Be4Zn3CdS2Te6 (Fmm2)

Be4Zn3CdS2Te6 was built from Be2Hg2STe3 (Pmm2; itself made from HgTe by substitution) by replacing Hg by Cd, then replacing 75% of the Cd by Zn in an ordered pattern.

Method
VASP relaxed the cell in HSE06, with PBE PAW potentials (Be, S, Zn, Cd, Te_GW), a 450 eV cutoff, Gaussian smearing of 0.02 eV, 25% exact exchange screened at 0.2 1/Å, and energies, forces and stresses corrected to twice the k-points along each axis by r2SCAN's change. A copy was also relaxed with r2SCAN (VASP).

Computing times, on virtual CPUs of a shared Intel Xeon server
Method | k-points | One run
HSE06 (VASP) | 3×3×3 | not given
r2SCAN (VASP) | 4×4×4 | not given
GLLB-SC (GPAW) | 4×4×4 | 11 min on 2 CPUs
PBE0 (VASP) | 2×2×2 | not given
One run is the wall time to compute the 16-atom cell from scratch, at fixed geometry with those k-points, plus any analysis of its bands, orbitals and charges, which differs between methods. Semilocal runs correct the energies, forces and stresses of HSE06 (VASP) for a coarse k-mesh, and a single run's time leaves them out.

Spin-orbit coupling is left out of the properties listed below, though the crystal holds Te. The formation energy's elemental references include the S8 molecule. The HSE06 k-mesh is coarse, which can put its gap about 0.05 eV off.

Properties
Method | Band gap (eV) | Formation energy (eV/atom) | Volume per atom (Å³)
HSE06 | 2.26 | −0.571 | 23.87
r2SCAN | 1.90 | −0.562 | 23.92

In HSE06 the gap is direct in this ordered cell; the valence edge is mainly Te p. PBE0 typically makes a semiconductor's gap 0.5 eV too wide. The hybrid PBE0 in the program VASP disagrees on the band gap, giving 2.89 eV.

Stability
At 0 K, the machine-learned potential MACE-MPA-0 finds no imaginary vibration in a supercell of 64 atoms. Its HSE06 energy of mixing from Be2Cd2STe3 and Be2Zn2STe3 in the Pmm2 structure is +5 meV/atom.

Structure
The crystal is orthorhombic (Fmm2). Its primitive cell in POSCAR format:
Be4Zn3CdS2Te6
1.0
-4.069 4.0372 0
4.069 4.0372 0
0 -4.0372 -11.6248
Be S Te Zn Cd
4 2 6 3 1
Direct
0.7384 0.7384 0.4767
0.2384 0.2384 0.4767
0.6195 0.1195 0.2391
0.1188 0.6188 0.2377
0.3275 0.8275 0.1501
0.8225 0.3225 0.1501
0.555 0.055 0.5936
0.0385 0.5385 0.5936
0.9303 0.9267 0.357
0.4267 0.4303 0.357
0.1869 0.2108 0.8976
0.7108 0.6869 0.8976
0.0197 0.0197 0.0394
0.5197 0.5197 0.0394
0.8727 0.3727 0.7453
0.3746 0.8746 0.7492